Relaxed structures: YZr2Co9

One point defect at a time was put into YZr2Co9: Y-on-Co antisite (site 5 of 5); Zr vacancy (16-fold site). The perfect cell has 36 atoms. Its lattice was held, and the atoms relaxed.

YZr2Co9 (R3m), spin-polarized, relaxed in PBEsol:
{"group": "R3m", "cell": {"a": 4.775, "c": 23.841}, "sites": [["Co", "3a", 0, 0, 0.1941], ["Co", "3a", 0, 0, 0.3605], ["Co", "3a", 0, 0, 0.5257], ["Co", "9b", 0.0003, 0.5001, 0.7787], ["Co", "9b", 0.1677, 0.3353, 0.2747], ["Y", "3a", 0, 0, 0.0006], ["Zr", "3a", 0, 0, 0.7241], ["Zr", "3a", 0, 0, 0.8605]]}

A neutral Y-on-Co antisite (site 5 of 5) in YZr2Co9 (R3m), 36-atom cell, spin-polarized, relaxed in PBEsol:
36
Lattice="7.1624 -4.1352 0 7.1624 4.1352 0 -2.3875 1.3784 7.9471" pbc="T T T"
Y 7.122 -4.112 0.041
Y 9.487 -0.105 0.078
Y 4.835 0.107 0.078
Co 7.146 -1.371 0.649
Co 4.76 2.767 0.649
Co 2.317 -1.338 0.74
Zr 2.392 1.347 1.371
Zr 7.192 1.39 1.371
Zr 4.792 -2.767 1.46
Co 7.21 -2.752 2.643
Co 3.597 -0.679 2.646
Co 9.549 1.36 2.646
Co 5.988 3.402 2.643
Co 5.993 -0.691 2.715
Co 8.36 -0.699 2.678
Co 10.757 -0.71 2.715
Co 4.785 1.38 2.678
Co 1.197 -0.691 2.82
Co 2.602 -1.502 4.538
Zr 7.11 1.249 4.546
Zr 2.473 1.489 4.546
Zr 4.758 -2.747 4.645
Co 7.21 -1.476 4.6
Co 4.715 0.007 4.591
Co 9.514 0.049 4.591
Co -0.254 0.147 4.564
Co 4.884 2.765 4.6
Y 1.191 -0.688 6.455
Co 3.68 -0.7 6.544
Co 5.976 -0.662 6.477
Co 8.349 -0.687 6.507
Co 9.609 1.298 6.544
Co 4.769 1.384 6.507
Co 3.561 3.426 6.477
Co -0.084 1.474 6.612
Co 5.844 3.471 6.612

A neutral Y-on-Co antisite (site 5 of 5) in YZr2Co9 (R3m), 36-atom cell, spin-polarized, relaxed in r2SCAN (doubtful):
36
Lattice="7.3024 -4.2161 0 7.3024 4.2161 0 -2.4341 1.4054 8.0318" pbc="T T T"
Y 7.236 -4.178 0.096
Y 9.694 -0.057 0.105
Y 4.896 0.066 0.105
Co 2.37 -1.369 0.738
Co 7.291 -1.391 0.655
Co 4.851 2.814 0.655
Zr 2.401 1.386 1.33
Zr 7.303 1.444 1.33
Zr 4.858 -2.805 1.457
Co 7.312 -2.771 2.682
Co 3.621 -0.674 2.657
Co 6.094 -0.696 2.71
Co 8.489 -0.705 2.69
Co 10.952 -0.714 2.71
Co 4.855 1.433 2.69
Co 9.697 1.417 2.657
Co 6.056 3.486 2.682
Co 1.196 -0.69 2.849
Co 2.759 -1.593 4.601
Co 4.791 0.024 4.602
Co -0.248 0.143 4.598
Co 9.677 0.055 4.602
Zr 7.254 1.265 4.551
Zr 2.531 1.518 4.551
Zr 4.906 -2.832 4.685
Co 7.408 -1.502 4.697
Co 5.005 2.767 4.697
Y 1.252 -0.723 6.463
Co 3.817 -0.704 6.637
Co 6.109 -0.682 6.595
Co 8.529 -0.706 6.621
Co 9.821 1.262 6.637
Co 4.876 1.399 6.621
Co 3.645 3.483 6.595
Co -0.098 1.492 6.708
Co 5.961 3.555 6.708

A neutral Zr vacancy (16-fold site) in YZr2Co9 (R3m), 36-atom cell, spin-polarized, relaxed in PBEsol:
35
Lattice="7.1624 -4.1352 0 7.1624 4.1352 0 -2.3875 1.3784 7.9471" pbc="T T T"
Y 5.131 0.204 0.149
Y 9.218 0.192 0.105
Y 7.164 3.724 0.149
Co 7.171 -1.595 0.65
Co 2.58 -1.278 0.65
Co 4.588 2.865 0.678
Zr 2.394 1.384 1.291
Zr 11.936 1.37 1.291
Co 7.17 -2.781 2.678
Co 1.231 -0.689 2.678
Co 3.606 -0.684 2.678
Co 5.987 -0.722 2.678
Co 8.321 -0.698 2.661
Co 10.694 -0.66 2.69
Co 4.747 1.382 2.687
Co 9.54 1.414 2.661
Co 5.952 3.468 2.687
Zr 7.101 1.414 4.47
Co 4.758 2.766 4.541
Co 2.405 -1.388 4.622
Co 7.179 -1.389 4.622
Co 4.802 -0.181 4.621
Co 0.17 0.067 4.621
Co 9.352 0.114 4.611
Zr 11.939 1.318 4.632
Zr 2.441 1.407 4.632
Co 4.774 1.347 6.357
Co 3.534 3.473 6.364
Co 5.996 3.462 6.357
Co 3.611 -0.768 6.616
Co 5.95 -0.774 6.612
Co 1.258 -0.63 6.612
Co 8.296 -0.63 6.619
Co 0.083 1.392 6.616
Co 9.469 1.401 6.619

A neutral Zr vacancy (16-fold site) in YZr2Co9 (R3m), 36-atom cell, spin-polarized, relaxed in r2SCAN (doubtful):
35
Lattice="7.3024 -4.2161 0 7.3024 4.2161 0 -2.4341 1.4054 8.0318" pbc="T T T"
Y 9.334 0.233 0.116
Y 5.275 0.234 0.178
Y 7.303 3.747 0.178
Co 7.312 -1.626 0.674
Co 2.63 -1.303 0.674
Co 4.683 2.918 0.696
Zr 2.449 1.423 1.272
Zr 12.163 1.384 1.272
Co 7.309 -2.884 2.704
Co 6.131 -0.758 2.701
Co 1.288 -0.715 2.701
Co 3.718 -0.671 2.704
Co 8.47 -0.732 2.701
Co 10.86 -0.649 2.717
Co 4.865 1.428 2.725
Co 9.737 1.463 2.701
Co 6.064 3.505 2.725
Zr 7.26 1.43 4.43
Co 9.506 0.133 4.636
Co 4.806 2.846 4.618
Co 7.297 -1.47 4.701
Co 2.487 -1.368 4.701
Co 4.938 -0.199 4.653
Co 0.207 0.039 4.653
Zr 2.456 1.423 4.716
Zr 12.166 1.378 4.716
Co 4.845 1.353 6.365
Co 3.549 3.572 6.419
Co 6.118 3.56 6.365
Co 3.702 -0.771 6.709
Co 6.071 -0.787 6.692
Co 1.283 -0.648 6.692
Co 8.448 -0.646 6.685
Co 0.084 1.395 6.709
Co 9.652 1.438 6.685
